Relaxed structures: LiGdSe2

In LiGdSe2, every Gd atom was replaced by Y, Dy or Er. Each began in the structure of LiGdSe2, and the atoms and the lattice relaxed within its symmetry.

LiErSe2 (R-3m), spin-polarized, relaxed in PBEsol:
{"group": "R-3m", "cell": {"a": 4.015, "c": 18.815}, "sites": [["Er", "3a", 0, 0, 0], ["Li", "3b", 0, 0, 0.5], ["Se", "6c", 0, 0, 0.2485]]}
